Pt9Ag5Au (Cm)

This crystal was modelled from Pt3Au2 (R-3m) by replacing 83.3% of the Au by Ag in an ordered pattern.

How was it computed?
Structure relaxed by PBEsol in the program VASP. Also run on that structure: r2SCAN (VASP). Relaxed separately: the machine-learned potential PET-OMAD-S.

Computing times, on virtual CPUs of a shared Intel Xeon server
Method | k-points | One run
PBEsol (VASP) | 8×8×3 | 3.3 min on 6 CPUs
r2SCAN (VASP) | 8×8×3 | 6.2 min on 8 CPUs
PET-OMAD-S | n/a | under 1 s on 1 CPU
One run is the wall time to compute the 15-atom cell from scratch, at fixed geometry with those k-points, plus any analysis of its bands, orbitals and charges, which differs between methods.

The density of states is a broadened average over interpolated bands, and can be 20% or more from the value at the Fermi level itself.

Where are the atoms?
The crystal is monoclinic (Cm). Its primitive cell in POSCAR format:
Pt9Ag5Au
1.0
-4.1528 2.3971 -0.003
4.1532 2.3979 0.0061
-1.3971 -0.8066 -11.6879
Pt Ag Au
9 5 1
Direct
0.0005 0.9999 0.9997
0.3333 0.6669 0.9996
0.6662 0.3328 0.9997
0.6663 0.1337 0.4015
0.0004 0.8008 0.4015
0.3333 0.4669 0.4015
0.9996 0.1997 0.5988
0.3333 0.8662 0.5991
0.6671 0.5334 0.5988
0.9996 0.5994 0.7991
0.3333 0.2667 0.799
0.6671 0.9331 0.7991
0.6666 0.7334 0.2007
0 0.4001 0.2007
0.3333 0.0669 0.2011

What does the calculation predict?
Property | Method and value
Formation energy (eV/atom) | PBEsol gives −0.013, PET-OMAD-S gives −0.005
Volume per atom (Å³) | PBEsol gives 15.51, PET-OMAD-S gives 15.53
Bulk modulus (GPa) | PET-OMAD-S gives 200
Density of states within 0.4 eV of E_F (states/eV per atom) | PBEsol gives 0.85, r2SCAN gives 0.78

It has no band gap in PBEsol, and the states at the Fermi level are mainly Pt d.

What is known of its stability?
At 0 K, PET-OMAD-S finds no imaginary vibration in a supercell of 60 atoms. Its PBEsol energy of mixing from Pt3Au2 and Pt3Ag2 in the R-3m structure is −5 meV/atom.